Relaxed structures: Sb2Te3

In a sheet of Sb2Te3, one Te atom in 21 (3-fold site) was replaced by Br or Bi. All runs used one cell of 35 atoms, in which the atoms and the in-plane lattice relaxed.

A sheet of Sb2Te3, relaxed in r2SCAN+D3(BJ):
35
Lattice="10.6598 -3.6927 0 -2.132 11.078 0 0 0 20.3486" pbc="T T F"
Te 6.396 -1.231 6.487
Te 0 2.462 6.487
Te 4.264 2.462 6.487
Te 8.528 2.462 6.487
Te 2.132 6.154 6.487
Te 6.396 6.154 6.487
Te 0 9.847 6.487
Sb 8.528 -2.462 8.184
Sb 2.132 1.231 8.184
Sb 6.396 1.231 8.184
Sb 0 4.924 8.184
Sb 4.264 4.924 8.184
Sb 8.528 4.924 8.184
Sb 2.132 8.616 8.184
Te 0 0 10.174
Te 4.264 0 10.174
Te 8.528 0 10.174
Te 2.132 3.693 10.174
Te 6.396 3.693 10.174
Te 0 7.385 10.174
Te 4.264 7.385 10.174
Sb 6.396 -1.231 12.165
Sb 0 2.462 12.165
Sb 4.264 2.462 12.165
Sb 8.528 2.462 12.165
Sb 2.132 6.154 12.165
Sb 6.396 6.154 12.165
Sb 0 9.847 12.165
Te 8.528 -2.462 13.861
Te 2.132 1.231 13.861
Te 6.396 1.231 13.861
Te 0 4.924 13.861
Te 4.264 4.924 13.861
Te 8.528 4.924 13.861
Te 2.132 8.616 13.861

Br substituting for Te (3-fold site) in a sheet of Sb2Te3, 1 in 21, relaxed in r2SCAN:
35
Lattice="10.8298 -3.7516 0 -2.166 11.2547 0 0 0 20.3486" pbc="T T F"
Te 6.516 -1.251 6.514
Te 4.347 2.465 6.528
Te 8.688 2.532 6.528
Te 2.156 6.237 6.514
Te 6.459 6.258 6.528
Te -0.009 10.02 6.514
Br 0 2.501 6.617
Sb 2.166 8.754 8.105
Sb 6.517 1.242 8.157
Sb 4.315 4.99 8.157
Sb 8.661 5.023 8.157
Sb 8.55 -2.576 8.29
Sb 2.288 1.19 8.29
Sb -0.009 5.138 8.29
Te 4.299 0.005 10.092
Te 0.012 7.472 10.092
Te 4.353 7.529 10.092
Te 8.661 0.007 10.198
Te 2.174 3.75 10.198
Te 6.498 3.752 10.187
Te 8.659 7.497 10.198
Sb 0 2.501 12.106
Sb 4.332 2.53 12.107
Sb 8.639 2.487 12.107
Sb 6.523 6.238 12.107
Sb 6.552 -1.247 12.237
Sb 2.142 6.204 12.237
Sb -0.03 10.049 12.237
Te 8.655 -2.491 13.818
Te 2.162 1.237 13.818
Te 6.518 1.264 13.81
Te 0.014 5.005 13.818
Te 4.334 4.978 13.81
Te 8.642 5.012 13.81
Te 2.166 8.754 13.833

Br substituting for Te (3-fold site) in a sheet of Sb2Te3, 1 in 21, relaxed in PBE:
35
Lattice="10.8953 -3.7742 0 -2.1791 11.3227 0 0 0 20.3486" pbc="T T F"
Te 6.553 -1.263 6.504
Te 4.375 2.48 6.516
Te 8.739 2.549 6.516
Te 2.167 6.28 6.504
Te 6.497 6.293 6.516
Te -0.003 10.081 6.504
Br 0 2.516 6.627
Sb 2.179 8.807 8.109
Sb 6.562 1.254 8.158
Sb 4.342 5.013 8.158
Sb 8.707 5.056 8.158
Sb 8.607 -2.587 8.279
Sb 2.295 1.199 8.279
Sb -0.007 5.162 8.279
Te 4.33 0.005 10.102
Te 0.009 7.521 10.102
Te 4.377 7.57 10.102
Te 8.714 0.005 10.191
Te 2.184 3.773 10.191
Te 6.537 3.774 10.178
Te 8.713 7.544 10.191
Sb 0 2.516 12.118
Sb 4.359 2.54 12.12
Sb 8.695 2.505 12.12
Sb 6.558 6.278 12.12
Sb 6.589 -1.258 12.224
Sb 2.153 6.246 12.224
Sb -0.026 10.109 12.224
Te 8.713 -2.513 13.829
Te 2.178 1.254 13.829
Te 6.549 1.269 13.821
Te 0.004 5.034 13.829
Te 4.361 5.017 13.821
Te 8.701 5.037 13.821
Te 2.179 8.807 13.831

Bi substituting for Te (3-fold site) in a sheet of Sb2Te3, 1 in 21, relaxed in r2SCAN:
35
Lattice="10.7242 -3.715 0 -2.1448 11.1449 0 0 0 20.3486" pbc="T T F"
Bi 0 2.477 6.265
Te 6.426 -1.263 6.506
Te 4.294 2.489 6.503
Te 8.566 2.474 6.503
Te 2.128 6.211 6.506
Te 6.443 6.181 6.503
Te 0.026 9.911 6.506
Sb 8.635 -2.447 8.051
Sb 2.091 1.272 8.051
Sb -0.002 4.89 8.051
Sb 6.457 1.239 8.242
Sb 4.279 4.934 8.242
Sb 8.568 4.973 8.242
Sb 2.145 8.668 8.232
Te 6.434 3.715 10.148
Te 0 0.002 10.182
Te 4.319 -0.004 10.233
Te 8.581 -0.001 10.182
Te 2.143 3.714 10.182
Te 4.271 7.406 10.233
Te -0.011 7.458 10.233
Sb 6.394 -1.204 12.121
Sb 2.194 6.21 12.121
Sb -0.009 9.854 12.121
Sb 8.589 2.44 12.21
Sb 0 2.477 12.221
Sb 4.253 2.487 12.21
Sb 6.461 6.218 12.21
Te 2.145 8.668 13.843
Te 8.614 -2.499 13.875
Te 6.414 1.232 13.875
Te 2.147 1.28 13.875
Te -0.037 4.935 13.875
Te 8.595 4.939 13.875
Te 4.294 4.974 13.875

Bi substituting for Te (3-fold site) in a sheet of Sb2Te3, 1 in 21, relaxed in PBE:
35
Lattice="10.7815 -3.7348 0 -2.1563 11.2044 0 0 0 20.3486" pbc="T T F"
Bi 0 2.49 6.25
Te 6.461 -1.264 6.493
Te 4.316 2.499 6.487
Te 8.616 2.488 6.487
Te 2.144 6.241 6.493
Te 6.475 6.217 6.487
Te 0.02 9.962 6.493
Sb 8.682 -2.458 8.064
Sb 2.1 1.279 8.064
Sb -0.001 4.914 8.064
Sb 6.484 1.244 8.222
Sb 4.304 4.967 8.222
Sb 8.619 4.994 8.222
Sb 2.156 8.715 8.226
Te -0.001 0.005 10.181
Te 4.34 -0.003 10.225
Te 8.63 -0.002 10.181
Te 2.152 3.732 10.181
Te 6.469 3.735 10.16
Te 4.296 7.447 10.225
Te -0.011 7.495 10.225
Sb 6.438 -1.219 12.136
Sb 2.195 6.239 12.136
Sb -0.007 9.919 12.136
Sb 0 2.49 12.218
Sb 4.286 2.495 12.208
Sb 8.634 2.464 12.208
Sb 6.487 6.245 12.208
Te 8.649 -2.506 13.889
Te 6.453 1.239 13.89
Te 2.158 1.274 13.889
Te -0.026 4.967 13.889
Te 4.315 4.996 13.89
Te 8.638 4.969 13.89
Te 2.156 8.715 13.862

Bi substituting for Te (3-fold site) in a sheet of Sb2Te3, 1 in 21, relaxed in r2SCAN+D3(BJ):
35
Lattice="10.6463 -3.688 0 -2.1293 11.0639 0 0 0 20.3486" pbc="T T F"
Bi 0 2.459 6.263
Te 6.375 -1.247 6.505
Te 4.265 2.472 6.503
Te 8.502 2.458 6.503
Te 6.396 6.134 6.503
Te 2.12 6.166 6.505
Te 0.022 9.833 6.505
Sb 8.575 -2.429 8.061
Sb 2.075 1.264 8.061
Sb -0.003 4.852 8.061
Sb 6.406 1.227 8.245
Sb 4.248 4.902 8.245
Sb 8.509 4.934 8.245
Sb 2.129 8.605 8.236
Te -0.002 0.01 10.179
Te 4.281 0 10.227
Te 8.527 -0.003 10.179
Te 2.122 3.681 10.179
Te 6.388 3.688 10.158
Te -0.011 7.395 10.227
Te 4.247 7.357 10.227
Sb 6.352 -1.198 12.117
Sb 2.174 6.162 12.117
Sb -0.009 9.788 12.117
Sb 8.527 2.427 12.201
Sb 0 2.459 12.22
Sb 4.227 2.466 12.201
Sb 6.41 6.171 12.201
Te 2.129 8.605 13.842
Te 8.541 -2.478 13.878
Te 6.37 1.223 13.876
Te 2.134 1.26 13.878
Te -0.029 4.906 13.878
Te 4.262 4.936 13.876
Te 8.531 4.905 13.876
